Relaxed structures from a DFT study of Cu on Ti's site in TiO2 (I41/amd)

They can include metastable forms and reference structures, such as a clean host or a free molecule. Learned potentials proposed many of the starting structures, and made any amorphous part.

A periodic cell (CuO48Ti23, charge -3), relaxed in r2SCAN:
72
Lattice="0 0 9.58 -7.5551 7.5551 0 -9.4438 -1.8888 4.79" pbc="T T T"
Ti -3.721 2.832 1.232
Ti -7.56 6.675 1.16
O -5.671 2.838 1.617
O -9.449 6.606 1.597
O -3.813 2.837 3.231
O -7.562 2.884 3.176
O -11.337 6.627 3.185
O -7.549 6.663 3.19
Ti -5.668 -0.938 3.59
Ti -9.431 2.775 3.598
Ti -5.654 2.824 3.583
Ti -9.43 6.597 3.601
O -9.449 0.941 3.685
O -5.713 0.939 3.997
O -1.943 0.951 4.007
O -13.221 4.719 4.002
O -5.68 4.727 3.999
O -9.455 4.756 3.954
O -9.441 -0.983 5.51
O -9.432 2.874 5.512
O -5.66 -0.949 5.581
O -13.227 2.838 5.58
O -5.669 2.839 5.587
O -9.453 6.615 5.567
Ti -9.443 4.662 5.949
Cu -9.45 0.948 5.999
Ti -5.728 0.949 6.022
Ti -1.907 0.932 5.988
Ti -13.223 4.723 5.987
Ti -5.669 4.726 5.986
O -3.777 0.936 6.407
O -15.106 4.719 6.396
O -11.337 4.724 6.395
O -7.553 4.737 6.388
O -11.376 0.94 6.465
O -7.514 0.933 6.464
O -1.879 0.896 7.967
O -5.629 0.951 8.021
O -13.218 4.721 7.972
O -9.446 4.669 7.978
O -5.659 4.699 7.975
O -9.442 0.947 8.296
Ti -11.278 0.931 8.378
Ti -3.786 0.945 8.376
Ti -7.603 0.951 8.377
Ti -15.115 4.727 8.386
Ti -11.321 4.711 8.385
Ti -7.562 4.729 8.388
O -7.549 6.574 8.746
O -7.504 -0.953 8.8
O -11.383 2.839 8.799
O -7.508 2.825 8.796
O -3.726 2.835 8.789
O -11.316 6.603 8.789
O -11.37 0.95 10.425
O -7.513 0.941 10.427
O -3.785 0.94 10.377
O -15.094 4.716 10.366
O -11.348 4.73 10.366
O -7.544 4.721 10.358
Ti -7.577 -0.918 10.779
Ti -11.316 2.814 10.779
Ti -7.544 2.853 10.775
Ti -11.334 6.611 10.779
O -9.441 -0.982 11.127
O -9.45 2.866 11.128
O -5.659 -0.957 11.19
O -13.232 2.846 11.188
O -7.546 -0.99 12.756
O -11.339 2.878 12.755
Ti -9.45 -0.899 13.176
Ti -13.214 2.82 13.169

A periodic cell (CuO48Ti23, charge -1, atomic moments summing to 1.9 μB), relaxed in r2SCAN:
72
Lattice="0 0 9.58 -7.5551 7.5551 0 -9.4438 -1.8888 4.79" pbc="T T T"
Ti -3.755 2.828 1.184
Ti -7.561 6.638 1.212
O -5.67 2.837 1.601
O -9.455 6.601 1.613
O -7.55 2.839 3.185
O -3.776 2.833 3.18
O -11.336 6.604 3.189
O -7.557 6.616 3.193
Ti -5.673 -0.945 3.591
Ti -9.436 2.816 3.624
Ti -5.66 2.841 3.579
Ti -9.452 6.602 3.606
O -9.443 0.942 3.984
O -5.667 0.945 3.992
O -1.904 0.939 4.001
O -13.219 4.719 3.996
O -9.439 4.719 4.003
O -5.665 4.725 3.997
O -9.443 -0.97 5.576
O -5.668 -0.948 5.574
O -13.227 2.839 5.573
O -5.655 2.844 5.573
O -9.448 2.861 5.577
O -9.442 6.614 5.584
Cu -9.448 0.948 5.988
Ti -5.694 0.95 5.974
Ti -1.891 0.945 5.989
Ti -13.221 4.722 5.987
Ti -9.438 4.699 6.002
Ti -5.663 4.726 5.987
O -11.359 0.936 6.398
O -3.778 0.945 6.393
O -7.531 0.956 6.397
O -15.106 4.716 6.402
O -11.339 4.737 6.402
O -7.548 4.74 6.403
O -9.442 0.943 7.991
O -5.664 0.938 7.972
O -1.89 0.932 7.976
O -13.219 4.716 7.98
O -9.438 4.707 7.983
O -5.659 4.715 7.978
Ti -11.317 0.934 8.351
Ti -7.565 0.95 8.35
Ti -3.781 0.933 8.369
Ti -15.109 4.73 8.385
Ti -11.332 4.71 8.386
Ti -7.545 4.727 8.396
O -7.543 -0.946 8.789
O -11.336 2.83 8.79
O -7.537 2.834 8.79
O -3.767 2.828 8.783
O -11.325 6.604 8.788
O -7.551 6.609 8.792
O -11.331 0.945 10.369
O -7.564 0.946 10.369
O -3.797 0.936 10.364
O -15.112 4.727 10.369
O -11.339 4.72 10.37
O -7.562 4.722 10.373
Ti -7.57 -0.929 10.777
Ti -11.319 2.819 10.777
Ti -7.556 2.835 10.775
Ti -11.337 6.607 10.777
O -9.446 -0.933 11.185
O -5.671 -0.943 11.186
O -13.221 2.841 11.185
O -9.445 2.829 11.184
O -7.553 -0.955 12.765
O -11.33 2.835 12.764
Ti -9.447 -0.932 13.204
Ti -13.211 2.831 13.169

A periodic cell (CuO48Ti23, charge +1), relaxed in r2SCAN:
72
Lattice="0 0 9.58 -7.5551 7.5551 0 -9.4438 -1.8888 4.79" pbc="T T T"
Ti -3.762 2.824 1.223
Ti -7.555 6.358 1.275
O -5.642 2.8 1.606
O -9.393 6.767 1.593
O -7.548 2.838 3.199
O -3.793 2.829 3.202
O -11.322 6.597 3.172
O -7.549 6.598 3.222
Ti -5.655 -0.962 3.584
Ti -5.678 2.82 3.604
Ti -9.457 2.932 3.635
Ti -9.449 6.67 3.618
O -9.412 4.764 3.95
O -5.709 0.922 4.007
O -1.921 0.968 4.002
O -13.206 4.719 4.016
O -5.654 4.704 4.004
O -9.292 0.114 4.799
O -9.449 2.852 5.492
O -5.687 -0.949 5.58
O -13.231 2.823 5.607
O -5.73 2.813 5.59
O -9.498 6.6 5.564
Ti -5.713 0.919 5.992
Ti -1.977 0.928 5.952
Ti -13.215 4.717 5.993
Ti -9.454 4.667 5.975
Ti -5.65 4.685 5.999
Cu -9.451 0.917 6.41
O -3.835 0.956 6.365
O -11.331 4.721 6.399
O -7.555 4.747 6.432
O -15.142 4.787 6.383
O -11.273 0.877 6.517
O -7.617 0.893 6.536
O -1.914 0.832 7.916
O -5.655 0.955 7.994
O -13.226 4.711 7.961
O -9.44 4.688 7.987
O -5.674 4.742 8.003
O -9.447 1.067 8.221
Ti -7.504 0.926 8.437
Ti -3.775 0.955 8.392
Ti -15.096 4.701 8.383
Ti -11.329 4.733 8.39
Ti -7.553 4.656 8.37
Ti -11.384 0.996 8.452
O -7.511 -0.966 8.784
O -7.484 2.838 8.839
O -3.713 2.834 8.797
O -11.418 2.864 8.831
O -11.351 6.608 8.789
O -7.561 6.639 8.951
O -11.353 0.947 10.428
O -7.551 0.893 10.427
O -3.773 0.953 10.355
O -15.072 4.68 10.361
O -11.258 4.741 10.393
O -7.593 4.641 10.453
Ti -7.467 -1.02 10.744
Ti -7.564 2.707 10.843
Ti -11.319 2.844 10.812
Ti -11.282 6.615 10.769
O -9.449 -1.048 11.046
O -5.626 -0.941 11.163
O -13.231 2.808 11.207
O -9.443 2.778 11.179
O -7.54 -1.075 12.695
O -11.34 2.91 12.777
Ti -9.452 -1.122 12.898
O -9.51 0.883 13.168
Ti -13.214 2.832 13.189

A periodic cell (CuO48Ti23, charge +1, atomic moments summing to 1.9 μB), relaxed in r2SCAN:
72
Lattice="0 0 9.58 -7.5551 7.5551 0 -9.4438 -1.8888 4.79" pbc="T T T"
Ti -3.733 2.834 1.235
Ti -7.553 6.339 1.284
O -5.663 2.798 1.628
O -9.388 6.777 1.591
O -7.568 2.784 3.207
O -3.803 2.808 3.229
O -11.322 6.609 3.17
O -7.55 6.59 3.226
Ti -5.648 -0.958 3.593
Ti -5.666 2.803 3.604
Ti -9.445 3.014 3.576
Ti -9.451 6.698 3.602
O -9.423 4.793 3.936
O -5.725 0.914 4.018
O -1.943 0.967 4.01
O -13.181 4.716 4.013
O -5.681 4.691 4.003
O -9.214 0.175 4.739
O -9.446 2.879 5.446
O -5.687 -0.95 5.587
O -13.279 2.833 5.603
O -5.689 2.817 5.599
O -9.513 6.602 5.564
Ti -5.737 0.928 6.02
Ti -2.001 0.948 5.965
Ti -13.222 4.722 5.99
Ti -9.462 4.716 5.986
Ti -5.647 4.675 6
O -3.822 0.956 6.397
Cu -9.459 1.194 6.383
O -11.335 4.712 6.401
O -7.559 4.741 6.433
O -15.151 4.806 6.384
O -11.339 0.984 6.491
O -7.557 0.991 6.522
O -1.892 0.849 7.938
O -5.647 0.924 8.027
O -13.225 4.684 7.964
O -9.441 4.688 7.975
O -5.677 4.72 8.006
O -9.451 0.906 8.254
Ti -7.55 0.891 8.422
Ti -11.361 0.986 8.436
Ti -3.797 0.956 8.403
Ti -7.551 4.631 8.374
Ti -15.096 4.682 8.389
Ti -11.338 4.727 8.397
O -7.485 -0.988 8.784
O -11.371 2.849 8.828
O -7.519 2.815 8.833
O -3.713 2.833 8.804
O -11.327 6.601 8.792
O -7.56 6.614 8.949
O -11.37 0.942 10.439
O -7.545 0.875 10.432
O -3.779 0.952 10.37
O -15.063 4.67 10.359
O -11.268 4.734 10.393
O -7.589 4.625 10.455
Ti -7.464 -1.029 10.743
Ti -7.537 2.683 10.837
Ti -11.323 2.837 10.807
Ti -11.29 6.621 10.766
O -9.447 -1.091 11.029
O -5.623 -0.953 11.17
O -13.226 2.831 11.215
O -9.445 2.795 11.17
O -7.542 -1.079 12.699
O -11.327 2.846 12.785
Ti -9.455 -1.187 12.863
O -9.5 0.848 13.163
Ti -13.218 2.825 13.195

A periodic cell (CuO48Ti23, charge +3), relaxed in r2SCAN:
72
Lattice="0 0 9.58 -7.5551 7.5551 0 -9.4438 -1.8888 4.79" pbc="T T T"
Ti -3.852 2.849 1.142
Ti -7.538 6.423 1.284
O -5.693 2.848 1.595
O -9.398 6.8 1.602
O -7.58 2.74 3.184
O -3.775 2.829 3.165
O -7.548 6.514 3.228
O -11.301 6.584 3.163
Ti -5.645 -0.962 3.567
Ti -5.709 2.826 3.582
Ti -9.483 2.888 3.614
Ti -9.437 6.654 3.605
O -5.578 0.936 3.956
O -1.792 0.97 3.997
O -13.217 4.731 3.993
O -9.444 4.713 4.021
O -5.649 4.693 4.022
O -9.659 0.916 4.133
O -5.667 -0.95 5.574
O -13.225 2.834 5.571
O -5.843 2.788 5.583
O -9.328 2.867 5.575
O -9.456 6.636 5.585
O -8.794 -0.686 5.874
Ti -5.479 0.926 5.899
Ti -1.83 0.989 5.963
Cu -9.587 1.088 5.99
Ti -13.21 4.71 5.988
Ti -5.685 4.673 5.998
Ti -9.462 4.794 6.039
O -7.826 0.285 6.11
O -3.747 0.987 6.341
O -11.369 0.857 6.399
O -15.107 4.724 6.397
O -11.332 4.716 6.402
O -7.562 4.794 6.441
O -5.827 0.956 7.791
O -9.419 1.171 7.844
O -1.923 0.939 7.97
O -13.232 4.72 7.975
O -9.449 4.779 8.002
O -5.689 4.781 7.999
Ti -7.598 0.922 8.441
Ti -3.778 0.942 8.384
Ti -11.394 0.986 8.359
Ti -15.095 4.697 8.406
Ti -11.351 4.732 8.397
Ti -7.553 4.723 8.38
O -7.619 -0.961 8.79
O -3.844 2.836 8.762
O -11.368 2.853 8.795
O -7.547 2.866 8.795
O -11.393 6.63 8.767
O -7.571 6.765 8.97
O -7.582 0.925 10.325
O -3.843 0.952 10.323
O -11.302 0.957 10.353
O -15.102 4.706 10.387
O -11.279 4.745 10.382
O -7.607 4.692 10.425
Ti -7.486 -1.014 10.777
Ti -7.597 2.773 10.799
Ti -11.351 2.852 10.78
Ti -11.282 6.629 10.768
O -9.426 -0.918 11.231
O -5.65 -0.941 11.166
O -13.245 2.782 11.175
O -9.458 2.797 11.203
O -7.54 -0.892 12.764
O -11.352 2.857 12.763
Ti -9.425 -0.904 13.114
Ti -13.233 2.852 13.16

A periodic cell (CuO48Ti23, charge +3, atomic moments summing to 1.8 μB), relaxed in r2SCAN:
72
Lattice="0 0 9.58 -7.5551 7.5551 0 -9.4438 -1.8888 4.79" pbc="T T T"
Ti -3.806 2.889 1.181
Ti -7.546 6.368 1.243
O -5.67 2.837 1.586
O -9.41 6.719 1.565
O -7.595 2.682 3.18
O -3.811 2.796 3.17
O -7.55 6.577 3.167
O -11.322 6.672 3.158
Ti -9.458 3.092 3.504
Ti -9.444 6.749 3.546
Ti -5.648 -0.929 3.572
Ti -5.706 2.821 3.581
O -9.438 4.815 3.894
O -5.679 0.943 4.008
O -1.853 1.009 3.966
O -13.174 4.748 3.967
O -5.695 4.699 3.961
O -9.457 -0.017 4.898
O -9.458 2.858 5.372
O -9.497 6.627 5.536
O -5.765 -0.916 5.566
O -5.642 2.841 5.562
O -13.263 2.86 5.559
O -9.294 -0.875 5.874
Ti -1.961 1.002 5.939
Ti -5.683 0.968 5.97
Ti -5.65 4.711 5.968
Ti -13.219 4.752 5.955
Ti -9.472 4.788 5.973
O -3.801 0.952 6.358
Cu -9.452 1.386 6.431
O -15.126 4.707 6.355
O -11.34 4.748 6.359
O -7.562 4.721 6.368
O -11.274 1.17 6.507
O -7.614 1.164 6.503
O -1.844 1.042 7.91
O -9.447 4.654 7.914
O -13.219 4.751 7.944
O -5.627 0.892 7.977
O -5.672 4.726 7.957
O -9.449 1.004 8.182
Ti -7.543 4.594 8.312
Ti -15.093 4.681 8.347
Ti -7.447 0.894 8.397
Ti -11.455 1.033 8.419
Ti -3.746 0.985 8.385
Ti -11.345 4.769 8.367
O -7.561 -0.967 8.737
O -7.505 2.795 8.799
O -11.384 2.883 8.804
O -3.784 2.856 8.782
O -7.597 6.533 8.812
O -11.253 6.642 8.763
O -3.716 0.996 10.348
O -15.052 4.698 10.33
O -7.577 0.895 10.378
O -11.353 0.972 10.395
O -7.588 4.636 10.383
O -11.307 4.767 10.364
Ti -7.472 -0.996 10.712
Ti -11.299 6.651 10.747
Ti -7.568 2.719 10.79
Ti -11.346 2.88 10.773
O -9.441 -1.105 11.033
O -9.452 2.852 11.137
O -5.644 -0.912 11.153
O -13.217 2.866 11.185
O -7.582 -0.937 12.712
O -11.308 2.758 12.764
Ti -9.432 -1.274 12.853
Ti -13.217 2.855 13.157

A periodic cell (CuO48Ti23, charge -2, atomic moments summing to 1 μB), relaxed in r2SCAN:
72
Lattice="0 0 9.58 -7.5551 7.5551 0 -9.4438 -1.8888 4.79" pbc="T T T"
Ti -3.715 2.832 1.217
Ti -7.561 6.678 1.177
O -5.653 2.841 1.603
O -9.447 6.607 1.607
O -3.789 2.827 3.199
O -7.547 2.874 3.172
O -11.335 6.612 3.188
O -7.552 6.651 3.189
Ti -5.669 -0.943 3.587
Ti -9.426 2.773 3.582
Ti -5.642 2.829 3.575
Ti -9.438 6.586 3.611
O -9.447 0.941 3.693
O -5.702 0.941 3.998
O -1.934 0.936 4.012
O -13.221 4.72 4.003
O -9.436 4.732 3.986
O -5.667 4.724 3.997
O -9.441 -0.944 5.527
O -9.441 2.833 5.529
O -5.672 -0.945 5.58
O -13.221 2.836 5.579
O -5.669 2.837 5.578
O -9.457 6.598 5.582
Cu -9.447 0.947 5.996
Ti -1.913 0.926 5.989
Ti -5.733 0.951 6.006
Ti -13.224 4.724 5.987
Ti -9.443 4.658 5.966
Ti -5.668 4.726 5.986
O -11.333 0.938 6.447
O -7.557 0.943 6.448
O -3.794 0.933 6.394
O -15.109 4.727 6.396
O -11.336 4.722 6.396
O -7.555 4.733 6.397
O -1.894 0.903 7.962
O -5.651 0.953 7.989
O -13.219 4.72 7.971
O -9.445 4.676 7.977
O -5.662 4.713 7.976
O -9.442 0.947 8.285
Ti -11.276 0.926 8.394
Ti -3.797 0.942 8.368
Ti -7.604 0.956 8.393
Ti -15.111 4.727 8.388
Ti -11.327 4.711 8.388
Ti -7.557 4.74 8.397
O -7.51 -0.95 8.801
O -11.376 2.836 8.8
O -7.513 2.839 8.801
O -3.733 2.834 8.789
O -11.327 6.606 8.788
O -7.562 6.597 8.776
O -11.368 0.944 10.42
O -7.517 0.947 10.421
O -3.783 0.943 10.369
O -15.1 4.716 10.366
O -11.345 4.73 10.367
O -7.541 4.737 10.371
Ti -7.575 -0.922 10.778
Ti -11.318 2.817 10.779
Ti -7.538 2.859 10.776
Ti -11.335 6.61 10.779
O -9.447 -0.979 11.133
O -9.444 2.866 11.134
O -5.66 -0.952 11.189
O -13.231 2.843 11.187
O -7.549 -0.987 12.754
O -11.336 2.875 12.754
Ti -9.455 -0.896 13.16
Ti -13.214 2.826 13.166

A periodic cell (CuO48Ti23, atomic moments summing to 1 μB), relaxed in r2SCAN:
72
Lattice="0 0 9.58 -7.5551 7.5551 0 -9.4438 -1.8888 4.79" pbc="T T T"
Ti -3.784 2.83 1.16
Ti -7.561 6.613 1.234
O -5.673 2.825 1.595
O -9.459 6.6 1.617
O -7.55 2.828 3.188
O -3.772 2.837 3.171
O -11.338 6.601 3.189
O -7.561 6.607 3.195
Ti -5.677 -0.95 3.592
Ti -5.674 2.85 3.586
Ti -9.441 2.855 3.637
Ti -9.461 6.617 3.601
O -5.659 0.948 3.99
O -1.89 0.939 3.998
O -13.218 4.719 3.994
O -9.438 4.715 4.016
O -5.664 4.727 3.996
O -9.439 0.942 4.114
O -9.439 -0.974 5.592
O -5.665 -0.947 5.572
O -13.23 2.838 5.571
O -5.652 2.848 5.568
O -9.455 2.864 5.592
O -9.433 6.618 5.59
Ti -5.663 0.949 5.95
Cu -9.446 0.948 5.988
Ti -1.879 0.955 5.99
Ti -13.221 4.721 5.988
Ti -9.439 4.727 6.026
Ti -5.661 4.73 5.989
O -11.362 0.929 6.382
O -7.527 0.967 6.382
O -3.774 0.955 6.388
O -15.107 4.71 6.404
O -11.339 4.742 6.405
O -7.544 4.74 6.408
O -9.441 0.939 7.861
O -5.668 0.935 7.965
O -1.889 0.939 7.98
O -13.22 4.715 7.983
O -9.436 4.714 7.986
O -5.658 4.718 7.979
Ti -11.357 0.942 8.336
Ti -7.526 0.941 8.334
Ti -3.769 0.927 8.375
Ti -15.105 4.731 8.383
Ti -11.337 4.71 8.386
Ti -7.538 4.712 8.394
O -7.554 -0.943 8.782
O -11.322 2.826 8.783
O -7.545 2.833 8.787
O -3.775 2.826 8.779
O -11.328 6.601 8.786
O -7.552 6.613 8.801
O -11.309 0.945 10.348
O -7.596 0.945 10.345
O -3.797 0.933 10.359
O -15.121 4.733 10.372
O -11.334 4.714 10.372
O -7.573 4.718 10.378
Ti -7.565 -0.934 10.777
Ti -11.322 2.822 10.777
Ti -7.566 2.824 10.774
Ti -11.34 6.604 10.775
O -9.445 -0.903 11.21
O -5.677 -0.933 11.183
O -13.215 2.835 11.183
O -9.446 2.806 11.207
O -7.556 -0.946 12.77
O -11.327 2.823 12.77
Ti -9.442 -0.972 13.218
Ti -13.208 2.836 13.168

A periodic cell (CuO48Ti23, charge +2, atomic moments summing to 0.9 μB), relaxed in r2SCAN:
72
Lattice="0 0 9.58 -7.5551 7.5551 0 -9.4438 -1.8888 4.79" pbc="T T T"
Ti -3.785 2.837 1.237
Ti -7.547 6.326 1.301
O -5.661 2.79 1.628
O -9.38 6.793 1.59
O -7.571 2.741 3.219
O -3.794 2.818 3.215
O -11.315 6.62 3.173
O -7.544 6.585 3.231
Ti -5.634 -0.961 3.599
Ti -5.681 2.809 3.616
Ti -9.455 3.054 3.609
Ti -9.443 6.722 3.606
O -9.411 4.817 3.939
O -5.694 0.917 4.03
O -1.909 0.988 4.011
O -13.188 4.719 4.015
O -5.682 4.685 4.007
O -9.388 0.184 4.734
O -9.441 2.888 5.46
O -5.681 -0.947 5.591
O -13.256 2.828 5.617
O -5.732 2.809 5.608
O -9.531 6.617 5.563
Ti -5.706 0.922 6.005
Ti -1.988 0.948 5.961
Ti -13.217 4.722 6
Ti -9.461 4.706 5.995
Ti -5.647 4.679 6.012
Cu -9.45 1.025 6.413
O -3.826 0.972 6.385
O -11.336 4.724 6.41
O -15.148 4.802 6.385
O -7.557 4.763 6.442
O -11.264 0.94 6.519
O -7.637 0.883 6.522
O -1.879 0.89 7.933
O -5.656 0.936 8.003
O -13.226 4.703 7.968
O -9.44 4.668 7.987
O -5.67 4.722 8.01
O -9.445 1.05 8.211
Ti -7.504 0.899 8.441
Ti -3.777 0.96 8.406
Ti -7.55 4.616 8.377
Ti -15.088 4.68 8.391
Ti -11.335 4.737 8.4
Ti -11.39 1.012 8.455
O -7.507 -0.982 8.793
O -7.48 2.808 8.846
O -3.725 2.834 8.818
O -11.417 2.867 8.844
O -11.319 6.617 8.792
O -7.56 6.585 8.942
O -11.313 0.949 10.437
O -7.6 0.87 10.427
O -3.769 0.962 10.368
O -15.028 4.669 10.365
O -11.27 4.749 10.403
O -7.584 4.614 10.468
Ti -7.445 -1.031 10.742
Ti -7.574 2.683 10.848
Ti -11.325 2.851 10.817
Ti -11.275 6.625 10.774
O -9.44 -1.163 11.023
O -5.624 -0.93 11.179
O -13.223 2.8 11.224
O -9.447 2.82 11.178
O -7.553 -1.031 12.723
Ti -9.432 -1.261 12.834
O -11.322 2.845 12.799
O -9.512 0.854 13.182
Ti -13.217 2.828 13.201

A periodic cell (CuO48Ti23, charge +2, atomic moments summing to 2.7 μB), relaxed in r2SCAN:
72
Lattice="0 0 9.58 -7.5551 7.5551 0 -9.4438 -1.8888 4.79" pbc="T T T"
Ti -3.757 2.844 1.23
Ti -7.541 6.319 1.291
O -5.677 2.791 1.636
O -9.377 6.767 1.59
O -7.586 2.737 3.215
O -3.824 2.795 3.243
O -11.308 6.632 3.174
O -7.544 6.56 3.228
Ti -5.626 -0.959 3.6
Ti -5.704 2.799 3.616
Ti -9.462 3.04 3.573
Ti -9.436 6.709 3.595
O -9.425 4.795 3.947
O -5.713 0.913 4.028
O -1.867 0.98 4.006
O -13.183 4.717 4.008
O -5.695 4.683 4.005
O -9.424 0.188 4.781
O -9.432 2.869 5.465
O -5.658 -0.953 5.589
O -13.302 2.838 5.605
O -5.705 2.814 5.608
O -9.531 6.609 5.564
Ti -5.718 0.923 6.006
Ti -1.989 0.96 5.973
Ti -13.223 4.723 5.992
Ti -9.468 4.745 6.011
Ti -5.649 4.675 6.004
O -3.809 0.961 6.398
Cu -9.45 1.255 6.417
O -11.338 4.701 6.407
O -15.149 4.818 6.387
O -7.559 4.757 6.436
O -7.559 0.932 6.511
O -11.353 1.028 6.515
O -1.868 0.891 7.938
O -5.627 0.926 8.029
O -13.224 4.691 7.973
O -9.441 4.692 7.978
O -5.678 4.703 8.008
O -9.449 0.967 8.216
Ti -7.464 0.881 8.422
Ti -11.441 0.995 8.446
Ti -3.757 0.96 8.41
Ti -7.549 4.616 8.374
Ti -15.093 4.67 8.391
Ti -11.343 4.735 8.402
O -7.524 -0.986 8.787
O -11.356 2.849 8.831
O -7.541 2.794 8.822
O -3.715 2.834 8.817
O -11.306 6.61 8.794
O -7.555 6.587 8.942
O -11.359 0.946 10.441
O -7.558 0.866 10.425
O -3.765 0.957 10.376
O -15.032 4.671 10.362
O -11.283 4.738 10.396
O -7.573 4.605 10.452
Ti -7.449 -1.032 10.748
Ti -7.552 2.673 10.838
Ti -11.329 2.844 10.812
Ti -11.279 6.626 10.77
O -9.435 -1.151 11.036
O -5.621 -0.948 11.179
O -13.225 2.823 11.22
O -9.452 2.812 11.184
O -7.545 -1.031 12.729
O -11.327 2.827 12.797
Ti -9.42 -1.241 12.851
O -9.477 0.834 13.207
Ti -13.226 2.827 13.199

A periodic cell (CuO48Ti23, charge +2, atomic moments summing to 0.9 μB), relaxed in r2SCAN:
72
Lattice="0 0 9.58 -7.5551 7.5551 0 -9.4438 -1.8888 4.79" pbc="T T T"
Ti -3.768 2.83 1.19
Ti -7.533 6.641 1.181
O -5.653 2.885 1.62
O -9.414 6.632 1.585
O -7.579 2.849 3.179
O -3.854 2.805 3.246
O -11.286 6.585 3.182
O -7.52 6.638 3.158
Ti -9.492 2.877 3.518
Ti -5.613 -0.991 3.589
Ti -5.758 2.806 3.588
Ti -9.41 6.6 3.577
O -9.411 0.931 3.739
O -5.614 0.911 3.956
O -1.817 0.933 3.979
O -13.18 4.698 4.008
O -9.392 4.719 3.979
O -5.682 4.685 4.015
O -9.554 2.75 5.444
O -9.449 -0.874 5.462
Cu -9.669 0.939 5.539
O -5.74 -0.931 5.588
O -5.819 2.743 5.597
O -13.204 2.813 5.57
O -9.386 6.575 5.571
Ti -5.37 0.907 5.892
Ti -1.73 0.936 5.93
Ti -5.674 4.644 5.99
Ti -13.215 4.694 5.979
Ti -9.445 4.706 5.959
O -3.659 0.936 6.309
O -15.102 4.735 6.384
O -7.567 4.661 6.399
O -11.325 4.762 6.369
O -11.364 0.907 6.532
O -8.665 0.965 7.233
O -5.629 0.93 7.827
O -1.848 0.877 7.931
O -13.212 4.65 7.962
O -9.436 4.651 7.955
O -5.662 4.692 7.972
Ti -11.536 0.932 8.387
O -9.331 0.916 8.379
Ti -3.662 0.914 8.396
Ti -15.088 4.672 8.376
Ti -11.32 4.696 8.357
Ti -7.558 4.703 8.366
Ti -7.24 0.916 8.715
O -7.447 -0.966 8.83
O -11.314 2.799 8.756
O -7.484 2.809 8.842
O -3.721 2.808 8.786
O -11.322 6.593 8.759
O -7.53 6.58 8.767
O -3.792 0.924 10.331
O -11.314 4.7 10.337
O -11.299 0.922 10.381
O -15.104 4.658 10.38
O -7.563 4.754 10.386
O -7.347 0.924 10.529
Ti -11.341 2.807 10.74
Ti -7.458 -1.075 10.812
Ti -7.552 2.914 10.809
Ti -11.282 6.568 10.759
O -9.359 -0.944 11.131
O -9.439 2.817 11.114
O -5.602 -1.027 11.191
O -13.238 2.74 11.152
O -11.351 2.87 12.709
O -7.498 -1.041 12.764
Ti -9.373 -1.009 13.122
Ti -13.226 2.813 13.155

A periodic cell (CuO48Ti23, charge +2, atomic moments summing to 1 μB), relaxed in r2SCAN:
72
Lattice="0 0 9.58 -7.5551 7.5551 0 -9.4438 -1.8888 4.79" pbc="T T T"
Ti -3.818 2.85 1.167
Ti -7.532 6.447 1.27
O -5.691 2.858 1.603
O -9.398 6.795 1.599
O -7.578 2.771 3.183
O -3.784 2.824 3.177
O -11.305 6.591 3.16
O -7.543 6.551 3.229
Ti -5.641 -0.963 3.57
Ti -5.691 2.822 3.576
Ti -9.475 2.857 3.611
Ti -9.432 6.635 3.61
O -9.58 0.92 4.017
O -5.61 0.933 3.955
O -1.831 0.968 4
O -13.212 4.728 3.993
O -9.438 4.723 4.007
O -5.655 4.695 4.025
O -5.655 -0.956 5.568
O -13.226 2.834 5.567
O -5.839 2.787 5.586
O -9.393 2.875 5.577
O -9.461 6.634 5.58
O -8.806 -0.682 5.85
Ti -5.5 0.922 5.913
Ti -1.842 0.976 5.959
Cu -9.59 1.085 5.992
Ti -13.207 4.708 5.988
Ti -5.687 4.668 6.001
Ti -9.459 4.757 6.015
O -7.844 0.29 6.112
O -3.761 0.984 6.341
O -11.377 0.912 6.4
O -15.099 4.705 6.405
O -11.332 4.724 6.406
O -7.565 4.786 6.44
O -5.838 0.956 7.785
O -1.933 0.933 7.966
O -9.423 1.079 7.96
O -13.227 4.716 7.978
O -9.447 4.787 8
O -5.69 4.788 7.999
Ti -3.785 0.95 8.379
Ti -11.361 0.979 8.366
Ti -15.091 4.694 8.404
Ti -11.344 4.733 8.397
Ti -7.56 4.733 8.387
Ti -7.631 0.924 8.474
O -7.578 -0.966 8.803
O -3.847 2.835 8.763
O -11.367 2.856 8.797
O -7.544 2.876 8.8
O -11.4 6.635 8.767
O -7.571 6.772 8.973
O -3.839 0.957 10.325
O -7.573 0.929 10.354
O -11.317 0.957 10.365
O -15.103 4.698 10.391
O -11.282 4.749 10.381
O -7.603 4.706 10.427
Ti -7.478 -1.023 10.777
Ti -11.344 2.847 10.779
Ti -7.587 2.788 10.803
Ti -11.278 6.633 10.766
O -9.429 -0.925 11.203
O -5.643 -0.943 11.163
O -13.247 2.784 11.176
O -9.456 2.816 11.19
O -7.535 -0.929 12.753
O -11.354 2.86 12.759
Ti -9.424 -0.87 13.086
Ti -13.232 2.846 13.16
